Relaxed structures: Hf3C2N

In Hf3C2N, one Hf atom in 15 (next to 2 C and 4 N) was replaced by Zr, Nb or W. All runs used one cell of 30 atoms, in which the atoms and the lattice relaxed.

Zr substituting for Hf (next to 2 C and 4 N) in Hf3C2N (I4/mmm), 1 in 15, relaxed in PBEsol (Quantum ESPRESSO):
{"group": "I4/m", "cell": {"a": 7.239, "c": 13.741}, "sites": [["C", "4e", 0, 0, 0.1663], ["C", "16i", 0.1002, 0.3001, 0.3348], ["Hf", "4e", 0, 0, 0.3334], ["Hf", "8h", 0.1006, 0.3003, 0.5], ["Hf", "16i", 0.0999, 0.3, 0.1669], ["N", "2b", 0, 0, 0.5], ["N", "8h", 0.101, 0.3033, 0], ["Zr", "2a", 0, 0, 0]]}

Nb substituting for Hf (next to 2 C and 4 N) in Hf3C2N (I4/mmm), 1 in 15, relaxed in PBEsol (Quantum ESPRESSO):
{"group": "I4/m", "cell": {"a": 7.224, "c": 13.683}, "sites": [["C", "4e", 0, 0, 0.1635], ["C", "16i", 0.1007, 0.3003, 0.3349], ["Hf", "4e", 0, 0, 0.3326], ["Hf", "8h", 0.1035, 0.3019, 0.5], ["Hf", "16i", 0.0997, 0.2994, 0.1662], ["N", "2b", 0, 0, 0.5], ["N", "8h", 0.1018, 0.3029, 0], ["Nb", "2a", 0, 0, 0]]}

W substituting for Hf (next to 2 C and 4 N) in Hf3C2N (I4/mmm), 1 in 15, relaxed in PBEsol (Quantum ESPRESSO):
{"group": "I4/m", "cell": {"a": 7.212, "c": 13.655}, "sites": [["C", "4e", 0, 0, 0.1619], ["C", "16i", 0.101, 0.3005, 0.335], ["Hf", "4e", 0, 0, 0.3314], ["Hf", "8h", 0.1053, 0.3021, 0.5], ["Hf", "16i", 0.0995, 0.2993, 0.166], ["N", "2b", 0, 0, 0.5], ["N", "8h", 0.1019, 0.3017, 0], ["W", "2a", 0, 0, 0]]}
